Relaxed structures: Ti2MnSe6

In Ti2MnSe6, a fraction x of the Se atoms was replaced by S. Every composition used one cell of 9 atoms with 6 of these sites, and the atoms and the lattice relaxed.

Ti2MnSe6 (C2/m), spin-polarized, relaxed in rVV10:
{"group": "C2/m", "cell": {"a": 13.596, "b": 3.562, "c": 8.657, "beta": 108.22}, "sites": [["Mn", "2a", 0, 0, 0], ["Se", "4i", 0.0243, 0, 0.3001], ["Se", "4i", 0.1343, 0.5, 0.0245], ["Se", "4i", 0.1922, 0.5, 0.6413], ["Ti", "4i", 0.1663, 0.5, 0.3331]]}

Ti2MnSe4S2 (C2/m), spin-polarized, relaxed in rVV10:
{"group": "C2/m", "cell": {"a": 13.189, "b": 3.515, "c": 8.719, "beta": 109.09}, "sites": [["Mn", "2a", 0, 0, 0], ["S", "4i", 0.0323, 0, 0.2833], ["Se", "4i", 0.1399, 0.5, 0.0239], ["Se", "4i", 0.1823, 0.5, 0.6312], ["Ti", "4i", 0.165, 0.5, 0.33]]}

Ti2MnSeS5 (Cm), spin-polarized, relaxed in rVV10:
{"group": "Cm", "cell": {"a": 12.863, "b": 3.448, "c": 8.368, "beta": 107.55}, "sites": [["Mn", "2a", 0.4972, 0.5, 0.9956], ["S", "2a", 0.0251, 0, 0.2882], ["S", "2a", 0.1925, 0.5, 0.6384], ["S", "2a", 0.3046, 0, 0.3675], ["S", "2a", 0.3665, 0, 0.9706], ["S", "2a", 0.4719, 0.5, 0.7023], ["Se", "2a", 0.1417, 0.5, 0.0213], ["Ti", "2a", 0.1659, 0.5, 0.3445], ["Ti", "2a", 0.3346, 0, 0.6715]]}

Ti2MnS6 (C2/m), spin-polarized, relaxed in rVV10:
{"group": "C2/m", "cell": {"a": 12.829, "b": 3.418, "c": 8.222, "beta": 107.23}, "sites": [["Mn", "2a", 0, 0, 0], ["S", "4i", 0.0253, 0, 0.2973], ["S", "4i", 0.132, 0.5, 0.0251], ["S", "4i", 0.1944, 0.5, 0.6393], ["Ti", "4i", 0.1654, 0.5, 0.3323]]}
